Relaxed structures: TiNiGe

Films of TiNiGe were cut with (001) or (100) faces. Each has the bulk's composition, and bare surfaces. Indices refer to the conventional cell of the ordered crystal (Pnma). The in-plane lattice was held at the bulk's, and all atoms relaxed.

The (001) surface of TiNiGe (Pnma), 10.5 Å film, relaxed in LDA (VASP):
18
Lattice="6.1246 0 0 0 3.6748 0 0 0 22.6299" pbc="T T F"
Ti 2.956 2.756 6.731
Ge 4.769 0.919 6.767
Ni 0.898 0.919 7.468
Ni 5.215 2.756 8.176
Ge 1.419 2.756 8.73
Ti 3.251 0.919 9.041
Ti 0.131 0.919 10.052
Ge 4.526 2.756 10.437
Ni 2.213 2.756 10.918
Ni 3.912 0.919 11.712
Ge 1.598 0.919 12.193
Ti 5.994 2.756 12.578
Ti 2.874 2.756 13.589
Ge 4.706 0.919 13.9
Ni 0.91 0.919 14.454
Ni 5.226 2.756 15.162
Ti 3.168 0.919 15.898
Ge 1.356 2.756 15.863
